Relaxed structures: MnRuCo2Pt2Ni2

Biaxial strain was applied to MnRuCo2Pt2Ni2 in the (001) plane. Positive strain is tensile. The atoms and the rest of the lattice relaxed, so that the only stress is the imposed one.

MnRuCo2Pt2Ni2 (P4/mmm), -1.2% biaxial strain in the (001) plane, spin-polarized, relaxed in PBE:
{"group": "P4/mmm", "cell": {"a": 3.734, "c": 14.635}, "sites": [["Co", "4i", 0, 0.5, 0.2488], ["Mn", "2g", 0, 0, 0.3679], ["Ni", "2h", 0.5, 0.5, 0.1338], ["Ni", "2h", 0.5, 0.5, 0.369], ["Pt", "2e", 0, 0.5, 0.5], ["Pt", "2f", 0, 0.5, 0], ["Ru", "2g", 0, 0, 0.1392]]}

MnRuCo2Pt2Ni2 (P4/mmm), -1.2% biaxial strain in the (001) plane, spin-polarized, relaxed in r2SCAN:
{"group": "P4/mmm", "cell": {"a": 3.726, "c": 14.593}, "sites": [["Co", "4i", 0, 0.5, 0.2486], ["Mn", "2g", 0, 0, 0.3682], ["Ni", "2h", 0.5, 0.5, 0.1306], ["Ni", "2h", 0.5, 0.5, 0.3695], ["Pt", "2e", 0, 0.5, 0.5], ["Pt", "2f", 0, 0.5, 0], ["Ru", "2g", 0, 0, 0.1391]]}

MnRuCo2Pt2Ni2 (P4/mmm), -2.4% biaxial strain in the (001) plane, spin-polarized, relaxed in PBE:
{"group": "P4/mmm", "cell": {"a": 3.689, "c": 14.846}, "sites": [["Co", "4i", 0, 0.5, 0.2488], ["Mn", "2g", 0, 0, 0.3681], ["Ni", "2h", 0.5, 0.5, 0.1339], ["Ni", "2h", 0.5, 0.5, 0.3691], ["Pt", "2e", 0, 0.5, 0.5], ["Pt", "2f", 0, 0.5, 0], ["Ru", "2g", 0, 0, 0.1384]]}

MnRuCo2Pt2Ni2 (P4/mmm), -2.4% biaxial strain in the (001) plane, spin-polarized, relaxed in r2SCAN:
{"group": "P4/mmm", "cell": {"a": 3.681, "c": 14.827}, "sites": [["Co", "4i", 0, 0.5, 0.2487], ["Mn", "2g", 0, 0, 0.3685], ["Ni", "2h", 0.5, 0.5, 0.1299], ["Ni", "2h", 0.5, 0.5, 0.3699], ["Pt", "2e", 0, 0.5, 0.5], ["Pt", "2f", 0, 0.5, 0], ["Ru", "2g", 0, 0, 0.1385]]}

MnRuCo2Pt2Ni2 (P4/mmm), -3.6% biaxial strain in the (001) plane, spin-polarized, relaxed in PBE:
{"group": "P4/mmm", "cell": {"a": 3.644, "c": 15.057}, "sites": [["Co", "4i", 0, 0.5, 0.2488], ["Mn", "2g", 0, 0, 0.3683], ["Ni", "2h", 0.5, 0.5, 0.134], ["Ni", "2h", 0.5, 0.5, 0.3691], ["Pt", "2e", 0, 0.5, 0.5], ["Pt", "2f", 0, 0.5, 0], ["Ru", "2g", 0, 0, 0.1377]]}

MnRuCo2Pt2Ni2 (P4/mmm), -3.6% biaxial strain in the (001) plane, spin-polarized, relaxed in r2SCAN:
{"group": "P4/mmm", "cell": {"a": 3.636, "c": 15.064}, "sites": [["Co", "4i", 0, 0.5, 0.2488], ["Mn", "2g", 0, 0, 0.3688], ["Ni", "2h", 0.5, 0.5, 0.1293], ["Ni", "2h", 0.5, 0.5, 0.3702], ["Pt", "2e", 0, 0.5, 0.5], ["Pt", "2f", 0, 0.5, 0], ["Ru", "2g", 0, 0, 0.1379]]}

MnRuCo2Pt2Ni2 (P4/mmm), -3.6% biaxial strain in the (001) plane, other dimensions held, spin-polarized, relaxed in PBE:
{"group": "P4/mmm", "cell": {"a": 3.644, "c": 14.422}, "sites": [["Co", "4i", 0, 0.5, 0.2506], ["Mn", "2g", 0, 0, 0.3676], ["Ni", "2h", 0.5, 0.5, 0.135], ["Ni", "2h", 0.5, 0.5, 0.369], ["Pt", "2e", 0, 0.5, 0.5], ["Pt", "2f", 0, 0.5, 0], ["Ru", "2g", 0, 0, 0.1394]]}

MnRuCo2Pt2Ni2 (P4/mmm), -3.6% biaxial strain in the (001) plane, other dimensions held, spin-polarized, relaxed in r2SCAN:
{"group": "P4/mmm", "cell": {"a": 3.636, "c": 14.364}, "sites": [["Co", "4i", 0, 0.5, 0.25], ["Mn", "2g", 0, 0, 0.3678], ["Ni", "2h", 0.5, 0.5, 0.1321], ["Ni", "2h", 0.5, 0.5, 0.3695], ["Pt", "2e", 0, 0.5, 0.5], ["Pt", "2f", 0, 0.5, 0], ["Ru", "2g", 0, 0, 0.1396]]}
